Relaxed structures: Pt3In2

In Pt3In2, one Pt atom in 24 was replaced by Co, Cu or Ag. All runs used one cell of 40 atoms, in which the atoms and the lattice relaxed.

Co substituting for Pt in Pt3In2 (P63/mmc), 1 in 24, spin-polarized, relaxed in PBEsol:
40
Lattice="5.5743 0 0 -2.7872 4.8219 -0.0015 0 -0.0084 27.364" pbc="T T T"
Co 0 1.546 1.103
In 2.787 1.588 1.239
Pt -1.396 3.992 1.221
Pt 1.396 3.992 1.221
In 0 0.059 3.357
In 0 3.139 3.367
Pt 0 1.589 5.601
In 2.787 1.599 5.638
Pt -1.401 4.014 5.569
Pt 1.401 4.014 5.569
Pt 1.387 0.8 8.033
Pt 4.188 0.8 8.033
In 0 3.219 7.963
Pt 2.787 3.221 8.031
In 0 -0.001 10.24
In 2.787 1.607 10.241
Pt 1.386 0.8 12.451
Pt 4.188 0.8 12.451
In 0 3.215 12.511
Pt 2.787 3.223 12.452
In 2.787 1.608 14.841
Pt 0 1.601 14.902
Pt -1.4 4.023 14.901
Pt 1.4 4.023 14.901
In 0 0 17.113
In 0 3.217 17.112
Pt 0 1.601 19.321
Pt -1.4 4.024 19.322
Pt 1.4 4.024 19.322
In 2.787 1.609 19.387
In 0 3.213 21.711
Pt 1.385 0.797 21.774
Pt 4.19 0.797 21.774
Pt 2.787 3.22 21.773
In 0 0.005 23.989
In 2.787 1.594 23.98
Pt 1.384 0.808 26.224
Pt 4.191 0.808 26.224
In 0 3.217 26.223
Pt 2.787 3.217 26.171

Cu substituting for Pt in Pt3In2 (P63/mmc), 1 in 24, relaxed in r2SCAN:
40
Lattice="5.6171 0 0 -2.8085 4.8414 -0.0069 0 -0.0397 27.6273" pbc="T T T"
Cu 0 1.519 1.096
In 2.809 1.569 1.15
Pt -1.413 3.988 1.259
Pt 1.413 3.988 1.259
In 0 3.202 3.432
In 2.809 4.799 3.434
Pt 0 1.571 5.612
Pt -1.411 4.006 5.641
Pt 1.411 4.006 5.641
In 2.809 1.582 5.758
In 0 3.201 8.031
Pt 1.394 0.779 8.144
Pt 4.223 0.779 8.144
Pt 2.809 3.212 8.146
In 2.809 4.822 10.348
In 2.809 1.589 10.351
Pt 1.396 0.783 12.557
Pt 4.221 0.783 12.557
Pt 2.809 3.217 12.557
In 0 3.209 12.671
In 2.809 1.595 14.951
Pt 0 1.588 15.064
Pt -1.412 4.021 15.064
Pt 1.412 4.021 15.064
In 0 -0.015 17.274
In 0 3.216 17.271
Pt 0 1.593 19.481
Pt -1.413 4.028 19.475
Pt 1.413 4.028 19.475
In 2.809 1.601 19.59
In 0 3.223 21.864
Pt 1.397 0.797 21.993
Pt 4.22 0.797 21.993
Pt 2.809 3.23 21.978
In 0 -0.003 24.187
In 2.809 1.618 24.19
Pt 1.389 0.807 26.417
Pt 4.228 0.807 26.417
Pt 2.809 3.239 26.397
In 0 3.238 26.474

Cu substituting for Pt in Pt3In2 (P63/mmc), 1 in 24, relaxed in PBEsol:
40
Lattice="5.5865 0 0 -2.7932 4.8179 -0.0059 0 -0.0339 27.3971" pbc="T T T"
Cu 0 1.53 1.084
In 2.793 1.567 1.184
Pt -1.404 3.975 1.228
Pt 1.404 3.975 1.228
In 0 3.185 3.401
In 2.793 4.783 3.405
Pt 0 1.567 5.589
Pt -1.401 3.987 5.614
Pt 1.401 3.987 5.614
In 2.793 1.576 5.666
In 0 3.19 8.004
Pt 1.389 0.78 8.051
Pt 4.198 0.78 8.051
Pt 2.793 3.199 8.054
In 2.793 1.586 10.264
In 2.793 4.802 10.261
Pt 1.391 0.783 12.473
Pt 4.196 0.783 12.473
In 0 3.197 12.524
Pt 2.793 3.203 12.473
Pt 0 1.585 14.916
In 2.793 1.591 14.866
Pt -1.403 4.004 14.917
Pt 1.403 4.004 14.917
In 0 -0.012 17.13
In 0 3.203 17.127
Pt 0 1.59 19.342
Pt -1.403 4.01 19.335
Pt 1.403 4.01 19.335
In 2.793 1.596 19.387
In 0 3.208 21.725
Pt 1.391 0.795 21.788
Pt 4.196 0.795 21.788
Pt 2.793 3.213 21.776
In 0 0 23.986
In 2.793 1.61 23.99
Pt 1.384 0.802 26.22
Pt 4.202 0.802 26.22
In 0 3.218 26.218
Pt 2.793 3.222 26.199

Ag substituting for Pt in Pt3In2 (P63/mmc), 1 in 24, relaxed in r2SCAN:
40
Lattice="5.6298 0 0 -2.8149 4.8526 -0.0089 0 -0.0505 27.733" pbc="T T T"
In 2.815 1.557 1.061
Ag 0 1.547 1.18
Pt -1.417 3.988 1.29
Pt 1.417 3.988 1.29
In 0 3.271 3.511
In 2.815 4.74 3.512
Pt 0 1.571 5.654
Pt -1.415 4.012 5.721
Pt 1.415 4.012 5.721
In 2.815 1.582 5.83
In 0 3.194 8.099
Pt 1.398 0.772 8.209
Pt 4.232 0.772 8.209
Pt 2.815 3.212 8.211
In 2.815 1.586 10.415
In 2.815 4.827 10.411
Pt 1.4 0.778 12.618
Pt 4.23 0.778 12.618
Pt 2.815 3.217 12.616
In 0 3.209 12.731
In 2.815 1.592 15.008
Pt 0 1.584 15.12
Pt -1.416 4.023 15.119
Pt 1.416 4.023 15.119
In 0 -0.022 17.327
In 0 3.217 17.323
Pt 0 1.591 19.532
Pt -1.417 4.031 19.524
Pt 1.417 4.031 19.524
In 2.815 1.598 19.638
In 0 3.226 21.91
Pt 1.4 0.795 22.04
Pt 4.23 0.795 22.04
Pt 2.815 3.233 22.023
In 0 -0.019 24.226
In 2.815 1.628 24.235
Pt 1.392 0.8 26.429
Pt 4.237 0.8 26.429
Pt 2.815 3.247 26.471
In 0 3.258 26.539

Ag substituting for Pt in Pt3In2 (P63/mmc), 1 in 24, relaxed in PBEsol:
40
Lattice="5.5987 0 0 -2.7993 4.8286 -0.0062 0 -0.0353 27.4931" pbc="T T T"
In 2.799 1.561 1.102
Ag 0 1.558 1.167
Pt -1.408 3.984 1.249
Pt 1.408 3.984 1.249
In 0 3.258 3.473
In 2.799 4.733 3.477
Pt 0 1.572 5.629
In 2.799 1.582 5.734
Pt -1.405 3.998 5.686
Pt 1.405 3.998 5.686
Pt 1.392 0.78 8.111
Pt 4.207 0.78 8.111
In 0 3.19 8.066
Pt 2.799 3.205 8.116
In 2.799 1.587 10.322
In 2.799 4.812 10.32
Pt 1.394 0.784 12.529
Pt 4.205 0.784 12.529
Pt 2.799 3.208 12.528
In 0 3.202 12.581
In 2.799 1.592 14.918
Pt 0 1.586 14.968
Pt -1.406 4.011 14.969
Pt 1.406 4.011 14.969
In 0 -0.014 17.179
In 0 3.208 17.176
Pt 0 1.591 19.388
In 2.799 1.597 19.433
Pt -1.407 4.017 19.382
Pt 1.407 4.017 19.382
Pt 1.394 0.797 21.832
Pt 4.204 0.797 21.832
In 0 3.215 21.767
Pt 2.799 3.22 21.818
In 0 -0.013 24.022
In 2.799 1.622 24.032
Pt 1.388 0.795 26.23
Pt 4.21 0.795 26.23
In 0 3.234 26.278
Pt 2.799 3.229 26.269

Ag substituting for Pt in Pt3In2 (P63/mmc), 1 in 24, relaxed in HISS:
40
Lattice="5.6084 0 0 -2.8042 4.8327 -0.0088 0 -0.0503 27.5846" pbc="T T T"
In 2.804 1.554 1.046
Ag 0 1.544 1.171
Pt -1.41 3.976 1.279
Pt 1.41 3.976 1.279
In 0 3.267 3.495
In 2.804 4.707 3.498
Pt 0 1.561 5.626
Pt -1.409 3.992 5.692
Pt 1.409 3.992 5.692
In 2.804 1.572 5.808
In 0 3.18 8.051
Pt 1.392 0.768 8.164
Pt 4.216 0.768 8.164
Pt 2.804 3.198 8.166
In 2.804 1.579 10.36
In 2.804 4.806 10.356
Pt 1.395 0.774 12.551
Pt 4.214 0.774 12.551
Pt 2.804 3.204 12.55
In 0 3.196 12.671
In 2.804 1.585 14.919
Pt 0 1.577 15.038
Pt -1.41 4.006 15.037
Pt 1.41 4.006 15.037
In 0 -0.022 17.235
In 0 3.204 17.23
Pt 0 1.585 19.429
Pt -1.411 4.014 19.421
Pt 1.411 4.014 19.421
In 2.804 1.591 19.541
In 0 3.214 21.785
Pt 1.395 0.794 21.921
Pt 4.213 0.794 21.921
Pt 2.804 3.221 21.905
In 0 -0.017 24.095
In 2.804 1.623 24.104
Pt 1.388 0.796 26.29
Pt 4.22 0.796 26.29
Pt 2.804 3.232 26.33
In 0 3.245 26.393

Ag substituting for Pt in Pt3In2 (P63/mmc), 1 in 24, relaxed in HSE06:
40
Lattice="5.6266 0 0 -2.8133 4.8498 -0.0082 0 -0.047 27.6647" pbc="T T T"
In 2.813 1.561 1.065
Ag 0 1.553 1.171
Pt -1.416 3.992 1.277
Pt 1.416 3.992 1.277
In 0 3.278 3.504
In 2.813 4.731 3.508
Pt 0 1.57 5.649
Pt -1.413 4.009 5.714
Pt 1.413 4.009 5.714
In 2.813 1.581 5.808
In 0 3.193 8.089
Pt 1.397 0.773 8.182
Pt 4.229 0.773 8.182
Pt 2.813 3.211 8.185
In 2.813 1.586 10.39
In 2.813 4.825 10.387
Pt 1.399 0.779 12.595
Pt 4.227 0.779 12.595
Pt 2.813 3.217 12.593
In 0 3.209 12.692
In 2.813 1.593 14.979
Pt 0 1.585 15.076
Pt -1.414 4.023 15.075
Pt 1.414 4.023 15.075
In 0 -0.02 17.285
In 0 3.217 17.281
Pt 0 1.592 19.491
Pt -1.415 4.031 19.484
Pt 1.415 4.031 19.484
In 2.813 1.599 19.583
In 0 3.226 21.865
Pt 1.4 0.797 21.979
Pt 4.227 0.797 21.979
Pt 2.813 3.233 21.963
In 0 -0.016 24.165
In 2.813 1.628 24.175
Pt 1.393 0.799 26.372
Pt 4.234 0.799 26.372
Pt 2.813 3.243 26.413
In 0 3.256 26.457
